Computed properties of Ba3Li3CdAu4 (Cm)

This crystal was built from Ba3Mg4Au4 (Immm) by replacing 25% of the Mg by Cd in an ordered pattern, then replacing Mg by Li.

How was it computed?
The geometry is from PBEsol (GPAW, 550 eV cutoff) under symmetry constraints. Values from the machine-learned potential PET-MAD-S 1.6 and r2SCAN (GPAW) follow a separate relaxation.

Computing times, on virtual CPUs of a shared Intel Xeon server
Method | k-points | One run
PBEsol (GPAW) | 7×4×7 | 4.2 min on 8 CPUs
r2SCAN (GPAW) | 7×4×7 | 12 min on 8 CPUs
PET-MAD-S 1.6 | n/a | under 1 s on 1 CPU
One run is the wall time to compute the 11-atom cell from scratch, at fixed geometry with those k-points, plus any analysis of its bands, orbitals and charges, which differs between methods.

The density of states is a broadened average over interpolated bands, and can be 20% or more from the value at the Fermi level itself.

Where are the atoms?
The crystal is monoclinic (Cm). Its primitive cell in POSCAR format:
Ba3Li3CdAu4
1.0
-4.5379 0 0
0 7.9347 -0.1301
2.269 -3.8473 -7.671
Cd Li Ba Au
1 3 3 4
Direct
0.6766 0.989 0.3532
0.3194 0.0107 0.6387
0.6759 0.3613 0.3518
0.3265 0.6386 0.653
0.0011 0.9964 0.0023
0.1267 0.6147 0.2535
0.8735 0.382 0.747
0.5012 0.6864 0.0025
0.4977 0.3055 0.9954
0.7843 0.7816 0.5687
0.2169 0.2338 0.4339

What does the calculation predict?
Property | Method and value
Formation energy (eV/atom) | PBEsol gives −0.524, PET-MAD-S 1.6 gives −0.604, r2SCAN gives −0.593
Volume per atom (Å³) | PBEsol gives 25.32, PET-MAD-S 1.6 gives 25.87, r2SCAN gives 26.45
Bulk modulus (GPa) | PET-MAD-S 1.6 gives 36
Density of states within 0.4 eV of E_F (states/eV per atom) | PBEsol gives 0.51, r2SCAN gives 0.50

It has no band gap in PBEsol. OFR2 in the program VASP has no result, as it failed a test of convergence. r2SCAN-L in the program VASP has no result, as it failed a test of convergence.

What is known of its stability?
At 0 K, PET-MAD-S 1.6 finds no imaginary vibration in a supercell of 22 atoms.